Relaxed structures: Al2O3

In Al2O3, one Al atom in 16 was replaced by Co, Ni or Au. All runs used one cell of 40 atoms, in which the atoms and the lattice relaxed.

Co substituting for Al in Al2O3 (Pbcn), 1 in 16, relaxed in HSE06:
40
Lattice="0.0061 4.7944 4.9325 0.0052 -4.7936 4.9317 6.9919 0.0007 0.0081" pbc="T T T"
O 6.981 -0.247 1.239
O 2.423 -0.515 1.968
O 1.087 1.897 1.982
Al 4.259 -1.209 2.316
Al 6.24 1.194 2.332
Al 0.778 -1.191 2.618
Al 2.741 1.207 2.613
O 5.919 -1.877 2.974
O 4.58 0.514 2.973
O 3.501 -2.163 3.703
O 0.012 0.241 3.698
O 3.498 2.634 3.702
O 2.426 -4.291 4.423
O 1.078 -1.864 4.414
O 2.429 0.509 4.433
O 1.078 2.911 4.429
Al 4.249 -3.601 4.774
Al 6.25 -1.182 4.783
Al 4.258 1.205 4.785
Al 6.231 3.602 4.778
Co 0.706 -3.6 5.117
Al 2.738 -1.22 5.089
Al 0.776 1.189 5.086
Al 2.727 3.59 5.089
O 4.589 -0.52 5.437
O 5.919 1.883 5.44
O 4.579 4.278 5.437
O 5.943 -2.916 5.46
O 3.523 -2.638 6.166
O 0.013 -0.234 6.168
O 3.498 2.158 6.171
O 2.434 -0.514 6.893
O 1.082 1.885 6.892
Al 4.268 -1.204 7.25
Al 6.237 1.202 7.247
Al 0.785 -1.179 7.554
Al 2.727 1.21 7.564
O 5.925 -1.874 7.909
O 4.583 0.516 7.905
O 6.994 0.245 8.633

Co substituting for Al in Al2O3 (Pbcn), 1 in 16, relaxed in PBEsol:
40
Lattice="0.008 4.8156 4.9506 0.0074 -4.8145 4.9495 7.0127 0.0005 0.0109" pbc="T T T"
O 6.999 -0.248 1.246
O 2.433 -0.52 1.974
O 1.09 1.905 1.991
Al 4.275 -1.213 2.325
Al 6.263 1.199 2.338
Al 0.787 -1.195 2.628
Al 2.748 1.211 2.622
O 5.939 -1.881 2.987
O 4.596 0.517 2.987
O 3.512 -2.173 3.718
O 0.015 0.241 3.712
O 3.509 2.645 3.717
O 2.431 -4.309 4.436
O 1.08 -1.869 4.434
O 2.439 0.51 4.449
O 1.081 2.923 4.443
Al 4.266 -3.618 4.791
Al 6.27 -1.189 4.805
Al 4.277 1.21 4.803
Al 6.248 3.619 4.798
Co 0.712 -3.615 5.135
Al 2.745 -1.229 5.11
Al 0.784 1.194 5.105
Al 2.73 3.606 5.109
O 5.96 -2.93 5.486
O 4.605 -0.524 5.46
O 5.941 1.89 5.464
O 4.591 4.296 5.459
O 3.54 -2.65 6.189
O 0.016 -0.234 6.193
O 3.51 2.167 6.195
O 2.448 -0.517 6.917
O 1.085 1.893 6.916
Al 4.288 -1.209 7.278
Al 6.256 1.21 7.278
Al 0.797 -1.182 7.581
Al 2.732 1.217 7.593
O 5.949 -1.879 7.941
O 4.598 0.519 7.938
O 7.016 0.245 8.67

Co substituting for Al in Al2O3 (Pbcn), 1 in 16, relaxed in r2SCAN:
40
Lattice="0.0058 4.8037 4.9424 0.005 -4.8022 4.941 7.0053 0.0006 0.0077" pbc="T T T"
O 6.989 -0.252 1.246
O 2.427 -0.515 1.969
O 1.089 1.902 1.996
Al 4.267 -1.21 2.32
Al 6.254 1.196 2.335
Al 0.78 -1.193 2.623
Al 2.746 1.209 2.617
O 5.93 -1.88 2.98
O 4.589 0.515 2.978
O 3.507 -2.165 3.709
O 0.01 0.243 3.707
O 3.504 2.64 3.708
O 1.081 -1.859 4.424
O 2.433 0.51 4.442
O 1.08 2.917 4.44
Al 4.256 -3.608 4.781
Al 6.262 -1.185 4.793
Al 4.267 1.208 4.794
Al 6.243 3.609 4.789
Co 0.711 -3.606 5.126
Al 2.744 -1.222 5.098
Al 0.777 1.192 5.096
Al 2.732 3.596 5.098
O 4.598 -0.52 5.447
O 4.587 4.286 5.447
O 5.948 -2.919 5.472
O 5.93 1.887 5.451
O 3.528 -2.645 6.175
O 0.013 -0.235 6.181
O 3.504 2.162 6.182
O 2.439 -0.514 6.905
O 1.083 1.888 6.908
Al 4.276 -1.206 7.264
Al 6.249 1.206 7.262
Al 0.787 -1.179 7.568
Al 2.733 1.213 7.575
O 5.935 -1.877 7.924
O 4.592 0.517 7.919
O 7.004 0.242 8.648
O 2.441 0.501 9.367

Co substituting for Al in Al2O3 (Pbcn), 1 in 16, relaxed in r2SCAN+rVV10:
40
Lattice="0.0058 4.7961 4.9344 0.0051 -4.7946 4.9329 6.9938 0.0005 0.0078" pbc="T T T"
O 6.978 -0.252 1.243
O 2.422 -0.515 1.966
O 1.088 1.899 1.991
Al 4.262 -1.209 2.315
Al 6.243 1.194 2.331
Al 0.78 -1.191 2.62
Al 2.741 1.207 2.613
O 5.92 -1.877 2.976
O 4.582 0.514 2.973
O 3.501 -2.161 3.703
O 0.011 0.243 3.701
O 3.498 2.637 3.702
O 1.08 -1.857 4.417
O 2.429 0.509 4.434
O 1.078 2.912 4.432
Al 4.251 -3.602 4.773
Al 6.251 -1.183 4.785
Al 4.261 1.206 4.785
Al 6.231 3.603 4.78
Co 0.711 -3.601 5.118
Al 2.739 -1.221 5.091
Al 0.777 1.189 5.088
Al 2.726 3.59 5.091
O 4.591 -0.52 5.439
O 5.92 1.883 5.442
O 4.58 4.279 5.439
O 5.937 -2.914 5.464
O 3.522 -2.641 6.166
O 0.013 -0.235 6.171
O 3.499 2.157 6.172
O 2.435 -0.514 6.893
O 1.082 1.885 6.896
Al 6.237 1.204 7.249
Al 4.27 -1.204 7.252
Al 0.787 -1.177 7.556
Al 2.727 1.212 7.564
O 5.926 -1.874 7.912
O 4.585 0.517 7.907
O 6.993 0.243 8.634
O 2.436 0.501 9.352

Ni substituting for Al in Al2O3 (Pbcn), 1 in 16, spin-polarized, relaxed in HSE06:
40
Lattice="-0.0256 4.7945 4.9292 0.0056 -4.7802 4.9153 7.0434 -0.0227 -0.0141" pbc="T T T"
O 7.029 -0.26 1.216
O 2.43 -0.518 1.939
O 1.062 1.884 1.98
Al 4.293 -1.221 2.291
Al 6.242 1.185 2.305
Al 0.785 -1.188 2.62
Al 2.75 1.192 2.604
O 5.965 -1.886 2.942
O 4.597 0.502 2.955
O 3.52 -2.156 3.672
O 7.033 0.221 3.678
O 3.514 2.618 3.681
O 1.076 -1.864 4.42
O 2.422 0.503 4.404
O 1.072 2.909 4.413
Al 4.272 -3.603 4.752
Al 6.259 -1.206 4.761
Al 4.274 1.199 4.766
Al 6.243 3.583 4.751
Ni 0.735 -3.602 5.138
Al 2.748 -1.222 5.064
Al 0.763 1.189 5.075
Al 2.737 3.577 5.06
O 4.595 -0.518 5.412
O 5.943 1.868 5.413
O 4.6 4.254 5.432
O 5.88 -2.891 5.451
O 3.489 -2.638 6.135
O 3.496 2.147 6.145
O -0.011 -0.226 6.164
O 2.428 -0.512 6.856
O 1.065 1.891 6.881
Al 4.283 -1.202 7.213
Al 6.261 1.193 7.218
Al 0.781 -1.162 7.538
Al 2.733 1.204 7.538
O 5.953 -1.871 7.884
O 4.624 0.512 7.864
O -0.003 0.266 8.63
O 2.505 0.472 9.277

Ni substituting for Al in Al2O3 (Pbcn), 1 in 16, spin-polarized, relaxed in PBEsol:
40
Lattice="-0.023 4.8147 4.9457 0.0061 -4.8044 4.9357 7.0626 -0.0212 -0.0119" pbc="T T T"
O 7.041 -0.265 1.229
O 2.44 -0.523 1.945
O 1.066 1.891 1.992
Al 4.307 -1.225 2.302
Al 6.265 1.189 2.31
Al 0.794 -1.193 2.631
Al 2.756 1.197 2.611
O 5.981 -1.892 2.957
O 4.611 0.506 2.968
O 3.528 -2.169 3.687
O 7.054 0.222 3.696
O 3.524 2.63 3.693
O 1.075 -1.863 4.439
O 2.432 0.505 4.42
O 1.075 2.92 4.428
Al 4.285 -3.622 4.769
Al 6.28 -1.213 4.783
Al 4.293 1.202 4.782
Al 6.26 3.6 4.771
Al 2.753 -1.231 5.084
Al 0.77 1.192 5.095
Al 2.741 3.593 5.08
Ni 0.743 -3.62 5.158
O 4.611 -0.524 5.434
O 5.964 1.875 5.436
O 5.896 -2.906 5.478
O 4.61 4.273 5.451
O 3.503 -2.653 6.158
O -0.009 -0.228 6.191
O 3.508 2.155 6.166
O 2.441 -0.517 6.879
O 1.069 1.897 6.907
Al 4.301 -1.211 7.241
Al 6.279 1.2 7.248
Al 0.792 -1.169 7.568
Al 2.737 1.209 7.564
O 5.974 -1.879 7.916
O 4.637 0.514 7.897
O -0.003 0.262 8.664
O 2.509 0.471 9.307

Ni substituting for Al in Al2O3 (Pbcn), 1 in 16, spin-polarized, relaxed in r2SCAN:
40
Lattice="-0.0249 4.8033 4.9375 0.0046 -4.7907 4.9253 7.0545 -0.0215 -0.0143" pbc="T T T"
O 7.031 -0.269 1.226
O 2.432 -0.518 1.94
O 1.065 1.889 1.992
Al 4.299 -1.222 2.296
Al 6.255 1.187 2.307
Al 0.787 -1.19 2.625
Al 2.755 1.195 2.606
O 5.972 -1.89 2.949
O 4.604 0.503 2.959
O 3.524 -2.16 3.678
O 7.042 0.225 3.687
O 3.519 2.625 3.686
O 1.078 -1.855 4.428
O 2.426 0.505 4.412
O 1.075 2.913 4.423
Al 4.277 -3.61 4.76
Al 6.271 -1.209 4.772
Al 4.282 1.201 4.774
Al 6.253 3.59 4.761
Ni 0.743 -3.61 5.146
Al 2.753 -1.224 5.073
Al 0.764 1.191 5.085
Al 2.741 3.585 5.068
O 4.603 -0.519 5.421
O 5.952 1.872 5.424
O 4.605 4.263 5.44
O 5.888 -2.897 5.462
O 3.493 -2.646 6.144
O -0.011 -0.228 6.177
O 3.502 2.151 6.154
O 2.433 -0.513 6.867
O 1.067 1.894 6.896
Al 4.289 -1.205 7.227
Al 6.271 1.197 7.231
Al 2.736 1.206 7.549
Al 0.784 -1.165 7.552
O 5.961 -1.876 7.899
O 4.632 0.513 7.877
O -0.007 0.26 8.644
O 2.509 0.47 9.288

Ni substituting for Al in Al2O3 (Pbcn), 1 in 16, spin-polarized, relaxed in r2SCAN+rVV10:
40
Lattice="-0.0242 4.7953 4.9298 0.0044 -4.7836 4.9184 7.0419 -0.0208 -0.014" pbc="T T T"
O 7.019 -0.268 1.225
O 2.428 -0.517 1.937
O 1.064 1.885 1.991
Al 4.292 -1.22 2.292
Al 6.244 1.185 2.303
Al 0.787 -1.188 2.622
Al 2.75 1.193 2.603
O 5.961 -1.887 2.945
O 4.596 0.503 2.955
O 3.518 -2.156 3.673
O 7.029 0.225 3.682
O 3.513 2.621 3.681
O 1.076 -1.853 4.421
O 2.422 0.504 4.405
O 1.073 2.909 4.417
Al 4.271 -3.604 4.752
Al 6.259 -1.207 4.764
Al 4.276 1.199 4.766
Al 6.242 3.585 4.754
Ni 0.744 -3.605 5.14
Al 2.748 -1.222 5.066
Al 0.764 1.188 5.077
Al 2.735 3.579 5.062
O 4.596 -0.519 5.414
O 5.942 1.869 5.416
O 4.598 4.257 5.432
O 5.878 -2.893 5.454
O 3.487 -2.642 6.136
O 3.496 2.146 6.145
O -0.011 -0.23 6.168
O 2.429 -0.513 6.857
O 1.065 1.89 6.886
Al 4.283 -1.204 7.216
Al 6.26 1.195 7.22
Al 0.783 -1.163 7.542
Al 2.731 1.204 7.538
O 5.95 -1.873 7.887
O 4.624 0.512 7.867
O -0.005 0.26 8.631
O 2.502 0.47 9.275

Au substituting for Al in Al2O3 (Pbcn), 1 in 16, spin-polarized, relaxed in HSE06:
40
Lattice="-0.0215 4.8574 4.9959 -0.0171 -4.8325 4.9716 7.065 -0.0032 -0.0275" pbc="T T T"
O 6.933 -0.321 1.313
O 2.423 -0.503 1.942
O 1.094 1.943 2.193
Al 4.304 -1.22 2.314
Al 6.252 1.208 2.359
Al 0.779 -1.206 2.641
Al 2.768 1.223 2.643
O 5.972 -1.925 3.012
O 4.583 0.512 2.979
O 5.929 2.922 2.998
O 3.521 -2.18 3.698
O 7.002 0.282 3.741
O 3.521 2.662 3.717
O 1.123 -1.678 4.42
O 2.444 0.561 4.462
O 1.065 2.972 4.554
Al 4.277 -3.626 4.784
Al 6.264 -1.149 4.793
Al 4.277 1.239 4.812
Al 6.257 3.614 4.819
Au 0.819 -3.617 5.146
Al 2.789 -1.176 5.098
Al 0.762 1.211 5.138
Al 2.764 3.609 5.122
O 5.869 -2.871 5.526
O 4.591 -0.5 5.455
O 5.941 1.906 5.491
O 4.599 4.324 5.478
O 3.473 -2.662 6.18
O -0.023 -0.229 6.224
O 3.508 2.207 6.207
O 2.434 -0.505 6.913
O 1.062 1.898 7.005
Al 4.271 -1.208 7.3
Al 6.26 1.217 7.277
Al 0.758 -1.166 7.626
Al 2.771 1.224 7.575
O 4.612 0.541 7.914
O 6.967 0.148 8.618
O 2.572 0.443 9.308

Au substituting for Al in Al2O3 (Pbcn), 1 in 16, spin-polarized, relaxed in PBEsol:
40
Lattice="-0.0207 4.8781 5.0131 -0.0147 -4.8554 4.9909 7.0877 -0.0044 -0.0252" pbc="T T T"
O 6.947 -0.327 1.324
O 2.433 -0.509 1.947
O 1.095 1.947 2.21
Al 4.323 -1.227 2.323
Al 6.274 1.213 2.363
Al 0.787 -1.209 2.65
Al 2.776 1.225 2.65
O 5.991 -1.934 3.027
O 4.598 0.514 2.992
O 5.952 2.937 3.013
O 3.529 -2.193 3.712
O 3.533 2.672 3.73
O 7.025 0.28 3.757
O 1.122 -1.675 4.44
O 2.454 0.562 4.477
O 1.068 2.985 4.568
Al 4.297 -3.646 4.8
Al 6.286 -1.16 4.816
Al 4.299 1.242 4.828
Al 6.275 3.631 4.839
Al 2.797 -1.184 5.118
Al 2.769 3.622 5.142
Au 0.837 -3.633 5.167
Al 0.769 1.214 5.156
O 4.607 -0.507 5.479
O 5.965 1.912 5.514
O 4.612 4.339 5.499
O 5.882 -2.883 5.556
O 3.486 -2.678 6.203
O -0.021 -0.229 6.25
O 3.522 2.214 6.228
O 2.445 -0.511 6.936
O 1.066 1.905 7.03
Al 4.292 -1.216 7.328
Al 6.283 1.221 7.308
Al 2.776 1.229 7.601
Al 0.769 -1.171 7.657
O 4.628 0.543 7.946
O 6.989 0.144 8.654
O 2.589 0.436 9.332

Au substituting for Al in Al2O3 (Pbcn), 1 in 16, spin-polarized, relaxed in r2SCAN:
40
Lattice="-0.0229 4.8676 5.0064 -0.0176 -4.8413 4.9808 7.0797 -0.0038 -0.0288" pbc="T T T"
O 6.94 -0.327 1.32
O 2.426 -0.503 1.942
O 1.095 1.948 2.207
Al 4.313 -1.222 2.318
Al 6.265 1.211 2.361
Al 0.782 -1.208 2.645
Al 2.773 1.224 2.647
O 5.983 -1.93 3.019
O 4.591 0.513 2.982
O 5.94 2.927 3.004
O 3.526 -2.184 3.703
O 7.012 0.286 3.749
O 3.528 2.667 3.723
O 1.125 -1.669 4.427
O 2.448 0.563 4.47
O 1.067 2.978 4.566
Al 4.286 -3.634 4.792
Al 6.277 -1.152 4.803
Al 4.286 1.242 4.821
Al 6.269 3.622 4.831
Al 2.795 -1.177 5.106
Al 0.762 1.214 5.147
Al 2.769 3.614 5.131
Au 0.831 -3.623 5.155
O 5.874 -2.874 5.538
O 4.599 -0.502 5.464
O 5.952 1.911 5.503
O 4.607 4.331 5.488
O 3.476 -2.67 6.189
O -0.024 -0.229 6.237
O 3.513 2.211 6.217
O 2.439 -0.505 6.924
O 1.063 1.902 7.023
Al 4.279 -1.21 7.314
Al 6.273 1.221 7.293
Al 0.759 -1.166 7.64
Al 2.775 1.227 7.587
O 4.622 0.543 7.926
O 6.978 0.144 8.633
O 2.586 0.438 9.316

Au substituting for Al in Al2O3 (Pbcn), 1 in 16, spin-polarized, relaxed in r2SCAN+rVV10:
40
Lattice="-0.0224 4.86 4.9985 -0.0172 -4.8331 4.9723 7.0672 -0.0038 -0.0282" pbc="T T T"
O 6.929 -0.325 1.317
O 2.421 -0.502 1.938
O 1.092 1.944 2.207
Al 4.307 -1.22 2.313
Al 6.254 1.209 2.356
Al 0.781 -1.205 2.641
Al 2.767 1.222 2.643
O 5.972 -1.926 3.014
O 4.583 0.512 2.979
O 5.929 2.923 3
O 3.519 -2.179 3.697
O 7 0.285 3.744
O 3.521 2.664 3.717
O 1.123 -1.666 4.421
O 2.444 0.563 4.462
O 1.065 2.975 4.559
Al 4.281 -3.628 4.783
Al 6.266 -1.151 4.796
Al 4.281 1.24 4.812
Al 6.258 3.618 4.822
Au 0.833 -3.616 5.148
Al 2.789 -1.175 5.099
Al 0.762 1.212 5.14
Al 2.763 3.609 5.124
O 5.864 -2.869 5.53
O 4.592 -0.501 5.457
O 5.943 1.908 5.494
O 4.599 4.325 5.48
O 3.469 -2.667 6.178
O -0.024 -0.229 6.227
O 3.508 2.207 6.207
O 2.434 -0.505 6.911
O 1.062 1.899 7.012
Al 4.274 -1.207 7.301
Al 6.262 1.219 7.281
Al 0.761 -1.163 7.629
Al 2.77 1.226 7.575
O 4.614 0.543 7.914
O 6.965 0.146 8.62
O 2.58 0.437 9.299
